Relaxed structures: Li2MgPb

One point defect at a time was put into Li2MgPb: Li vacancy; Mg vacancy; Pb vacancy. The perfect cell has 32 atoms. Its lattice was held, and the atoms relaxed.

Li2MgPb (Fm-3m), relaxed in r2SCAN (VASP):
{"group": "Fm-3m", "cell": {"a": 6.756}, "sites": [["Li", "8c", 0.25, 0.25, 0.25], ["Mg", "4a", 0, 0, 0], ["Pb", "4b", 0, 0, 0.5]]}

A neutral Li vacancy in Li2MgPb (Fm-3m), 32-atom cell, relaxed in r2SCAN (VASP):
{"group": "F-43m", "cell": {"a": 13.512}, "sites": [["Li", "4b", 0, 0, 0.5], ["Li", "4c", 0.25, 0.25, 0.25], ["Li", "4d", 0.25, 0.25, 0.75], ["Li", "24f", 0, 0, 0.2565], ["Li", "24g", 0.0064, 0.25, 0.25], ["Mg", "16e", 0.1062, 0.1062, 0.1062], ["Mg", "16e", 0.1252, 0.1252, 0.6252], ["Pb", "16e", 0.124, 0.124, 0.376], ["Pb", "16e", 0.1253, 0.1253, 0.8747]]}

A neutral Li vacancy in Li2MgPb (Fm-3m), 32-atom cell, relaxed in PBEsol (GPAW):
{"group": "F-43m", "cell": {"a": 13.491}, "sites": [["Li", "4b", 0, 0, 0.5], ["Li", "4c", 0.25, 0.25, 0.25], ["Li", "4d", 0.25, 0.25, 0.75], ["Li", "24f", 0, 0, 0.2561], ["Li", "24g", 0.0057, 0.25, 0.25], ["Mg", "16e", 0.1082, 0.1082, 0.1082], ["Mg", "16e", 0.1253, 0.1253, 0.6253], ["Pb", "16e", 0.1242, 0.1242, 0.3758], ["Pb", "16e", 0.1249, 0.1249, 0.8751]]}

A neutral Mg vacancy in Li2MgPb (Fm-3m), 32-atom cell, relaxed in r2SCAN (VASP):
{"group": "Fm-3m", "cell": {"a": 13.512}, "sites": [["Li", "32f", 0.1163, 0.1163, 0.1163], ["Li", "32f", 0.1247, 0.1247, 0.3753], ["Mg", "4b", 0, 0, 0.5], ["Mg", "24d", 0, 0.25, 0.25], ["Pb", "8c", 0.25, 0.25, 0.25], ["Pb", "24e", 0, 0, 0.2563]]}

A neutral Mg vacancy in Li2MgPb (Fm-3m), 32-atom cell, relaxed in PBEsol (GPAW):
{"group": "Fm-3m", "cell": {"a": 13.491}, "sites": [["Li", "32f", 0.1158, 0.1158, 0.1158], ["Li", "32f", 0.1244, 0.1244, 0.3756], ["Mg", "4b", 0, 0, 0.5], ["Mg", "24d", 0, 0.25, 0.25], ["Pb", "8c", 0.25, 0.25, 0.25], ["Pb", "24e", 0, 0, 0.2564]]}

A neutral Pb vacancy in Li2MgPb (Fm-3m), 32-atom cell, relaxed in r2SCAN (VASP):
{"group": "Fm-3m", "cell": {"a": 13.512}, "sites": [["Li", "32f", 0.1235, 0.1235, 0.3765], ["Li", "32f", 0.1265, 0.1265, 0.1265], ["Mg", "8c", 0.25, 0.25, 0.25], ["Mg", "24e", 0, 0, 0.2411], ["Pb", "4a", 0, 0, 0], ["Pb", "24d", 0, 0.25, 0.25]]}

A neutral Pb vacancy in Li2MgPb (Fm-3m), 32-atom cell, relaxed in PBEsol (GPAW):
{"group": "Fm-3m", "cell": {"a": 13.491}, "sites": [["Li", "32f", 0.1221, 0.1221, 0.3779], ["Li", "32f", 0.1269, 0.1269, 0.1269], ["Mg", "8c", 0.25, 0.25, 0.25], ["Mg", "24e", 0, 0, 0.2414], ["Pb", "4a", 0, 0, 0], ["Pb", "24d", 0, 0.25, 0.25]]}
